Computed properties of Zr2VN3 (Immm)

Zr2VN3 was derived from Zr2TiN3 (Immm; itself made from ZrN by substitution) by replacing Ti by V.

Structure relaxed by PBEsol in the program VASP. Also run on that structure: TPSS (VASP). Relaxed separately: the machine-learned potential SevenNet-l3i5.

Computing times, on virtual CPUs of a shared server
Method | k-points | One run
PBEsol (VASP) | 12×12×12 | 2.9 min on 8 CPUs
TPSS (VASP) | 12×12×12 | 13 min on 8 CPUs
SevenNet-l3i5 | n/a | under 1 s on 1 CPU
One run is the wall time to compute the 6-atom cell from scratch, at fixed geometry with those k-points, plus any analysis of its bands, orbitals and charges, which differs between methods.

The density of states is a broadened average over interpolated bands, and can be 20% or more from the value at the Fermi level itself. Bulk Zr2VN3 was computed with parallel spins. At its relaxed geometry under PBEsol, one antiparallel start ends about 20 meV per magnetic atom higher, and no other order was tried.

{"space_group": "Immm (No. 71)", "abc_angstrom": [3.13, 4.464, 9.338], "angles": [90, 90, 90], "sites": [["N", "4i", 0, 0, 0.3405], ["N", "2a", 0, 0, 0], ["V", "2d", 0, 0.5, 0], ["Zr", "4j", 0.5, 0, 0.1643]]}

Property | PBEsol | SevenNet-l3i5 | TPSS
Formation energy (eV/atom) | −1.627 | −1.411 | n/a
Spin moment per atom (μB) | 0.20 | n/a | 0.24
Volume per atom (Å³) | 10.87 | 11.23 | n/a
Bulk modulus (GPa) | n/a | 256 | n/a
Density of states at E_F (states/eV per atom) | 0.50 | n/a | 0.39

It has no band gap in PBEsol, and the states at the Fermi level are mainly V d and Zr d.

At 0 K, SevenNet-l3i5 finds no imaginary vibration in a supercell of 48 atoms.